Computed properties of Ba2Sr2Se3Te (I4/mmm)

Ba2Sr2Se3Te was derived from Ba4Se3Te (I4/mmm) by replacing 50% of the Ba by Sr in an ordered pattern.

How was it computed?
The geometry is from HSE06 (VASP, 520 eV cutoff) under symmetry constraints. Values from r2SCAN (VASP) and the machine-learned potential PET-OMAD-S follow a separate relaxation.

Computing times, on virtual CPUs of a shared Intel Xeon server
Method | k-points | One run
HSE06 (VASP) | 2×2×2 | not given
r2SCAN (VASP) | 6×6×6 | not given
GLLB-SC (GPAW) | 6×6×6 | 4 min on 2 CPUs
TASK (GPAW) | 6×6×6 | 6.5 min on 4 CPUs
DD-r2SCANH (VASP) | 3×3×3 | not given
PET-OMAD-S | n/a | under 1 s on 1 CPU
One run is the wall time to compute the 8-atom cell from scratch, at fixed geometry with those k-points, plus any analysis of its bands, orbitals and charges, which differs between methods. One run of DD-r2SCANH (VASP) leaves out the run for its permittivity. Semilocal runs correct the energies, forces and stresses of HSE06 (VASP) for a coarse k-mesh, and a single run's time leaves them out.

Spin-orbit coupling is left out of the properties listed below, though the crystal holds Te. The HSE06 k-mesh is coarse, which can put its gap about 0.1 eV off.

Where are the atoms?
The crystal is tetragonal (I4/mmm). Its primitive cell in POSCAR format:
Ba2Sr2Se3Te
1.0
-3.3076 3.3076 6.5303
3.3076 -3.3076 6.5303
3.3076 3.3076 -6.5303
Se Te Ba Sr
3 1 2 2
Direct
0.5 0.5 0
0.75 0.25 0.5
0.25 0.75 0.5
0 0 0
0.5 0 0.5
0 0.5 0.5
0.2586 0.2586 0
0.7414 0.7414 0

What does the calculation predict?
Property | HSE06 | r2SCAN | PET-OMAD-S
Band gap (eV) | 2.66 | 2.26 | n/a
Formation energy (eV/atom) | −2.155 | −2.246 | −1.921
Volume per atom (Å³) | 35.72 | 35.94 | 34.52
Bulk modulus (GPa) | 38 | 38 | 39
Shear modulus (GPa) | 23 | 24 | 22

In HSE06 the gap is direct; the valence edge is mainly Te p and Se p; the conduction edge is mainly Ba d and Sr d. GLLB-SC in the program GPAW disagrees on the band gap, giving 3.67 eV.

What is known of its stability?
At 0 K, PBEsol in the program GPAW finds no imaginary vibration at the zone centre. Its HSE06 energy of mixing from Ba4Se3Te and Sr4Se3Te in the I4/mmm structure is +35 meV/atom.